Relaxed structures: PdCoSi4

In PdCoSi4, one Pd atom in 4 was replaced by Fe, Cu or Au. All runs used one cell of 24 atoms, in which the atoms and the lattice relaxed.

Fe substituting for Pd in PdCoSi4 (P4/mmm), 1 in 4, relaxed in PBEsol (VASP):
{"group": "I4/mmm", "cell": {"a": 7.588, "c": 11.349}, "sites": [["Co", "8f", 0.25, 0.25, 0.25], ["Fe", "2b", 0, 0, 0.5], ["Pd", "2a", 0, 0, 0], ["Pd", "4c", 0, 0.5, 0], ["Si", "16n", 0, 0.2391, 0.3704], ["Si", "16n", 0, 0.2516, 0.1389]]}

Cu substituting for Pd in PdCoSi4 (P4/mmm), 1 in 4, relaxed in PBEsol (VASP):
{"group": "I4/mmm", "cell": {"a": 7.588, "c": 11.526}, "sites": [["Co", "8f", 0.25, 0.25, 0.25], ["Cu", "2b", 0, 0, 0.5], ["Pd", "2a", 0, 0, 0], ["Pd", "4c", 0, 0.5, 0], ["Si", "16n", 0, 0.2471, 0.3658], ["Si", "16n", 0, 0.2497, 0.1367]]}

Au substituting for Pd in PdCoSi4 (P4/mmm), 1 in 4, relaxed in PBEsol (VASP):
{"group": "I4/mmm", "cell": {"a": 7.588, "c": 11.8}, "sites": [["Au", "2b", 0, 0, 0.5], ["Co", "8f", 0.25, 0.25, 0.25], ["Pd", "2a", 0, 0, 0], ["Pd", "4c", 0, 0.5, 0], ["Si", "16n", 0, 0.2491, 0.1359], ["Si", "16n", 0, 0.2548, 0.3602]]}
